Cubic ScMoV4 from first principles

ScMoV4 was built from ScMoCr4 (F-43m) by replacing Cr by V.

Method
Our DFT code relaxed the cell in r2SCAN, with our DFT code's soft PAW datasets, plane waves to 500 eV, Gaussian smearing of 0.1 eV. That geometry also served for RPA@r2SCAN (VASP). A copy was also relaxed with the hybrid HSE06 (our DFT code) and PBEsol (our DFT code).

Computing times, on virtual CPUs of a shared AMD EPYC server
Method | k-points | One run
r2SCAN (our DFT code) | 9×9×9 | 35 s on 1 CPU
PBEsol (our DFT code) | 9×9×9 | 26 s on 1 CPU
r2SCAN+rVV10 (VASP) | 9×9×9 | not given
OFR2 (VASP) | 9×9×9 | not given
HSE06 (our DFT code) | 7×7×7 | 34 s on 4 CPUs
HISS (our DFT code) | 7×7×7 | 37 s on 4 CPUs
RPA@r2SCAN (VASP) | n/a | not given
One run is the wall time to compute the 6-atom cell from scratch, at fixed geometry with those k-points, plus any analysis of its bands, orbitals and charges, which differs between methods. The RPA's time for a cell covers about twenty starts of its program, on the primitive cell and several k-meshes, which count as one run.

The RPA's numerical error is about 5 meV per atom in a crystal with a clear gap and 15 in one without, or at times three times that, so it doesn't resolve smaller differences. HSE06 tends to make a metal's bands too wide and its moments too large, so a GGA is often nearer to measurement. The density of states is a broadened average over interpolated bands, and can be 20% or more from the value at the Fermi level itself.

Properties
Property | Method and value
Formation energy (eV/atom) | r2SCAN gives 0.139, HSE06 gives 0.158, PBEsol gives 0.118, RPA@r2SCAN gives 0.118
Volume per atom (Å³) | r2SCAN gives 15.10, HSE06 gives 14.87, PBEsol gives 14.71
Bulk modulus (GPa) | PBEsol gives 170
Density of states at E_F (states/eV per atom) | r2SCAN gives 1.91, HSE06 gives 1.52, PBEsol gives 1.85
Shear modulus (GPa) | PBEsol gives 11
Debye temperature from elasticity (K) | PBEsol gives 181

It has no band gap in r2SCAN, and the states at the Fermi level are mainly V d. It has none in HSE06 or HISS either.

Stability
At 0 K, r2SCAN finds no imaginary vibration at the zone centre, though HSE06 finds it unstable, with imaginary vibration at the zone centre (down to 117i cm⁻¹). In r2SCAN it is unstable against its elements.

Structure
The crystal is cubic (F-43m). Its primitive cell in fractional coordinates:
a, b, c = 5.041, 5.041, 5.041 Å; α, β, γ = 60°, 60°, 60°
Sc 0 0 0
V 0.3746 0.8763 0.3746
V 0.3746 0.3746 0.8763
V 0.3746 0.3746 0.3746
V 0.8763 0.3746 0.3746
Mo 0.75 0.75 0.75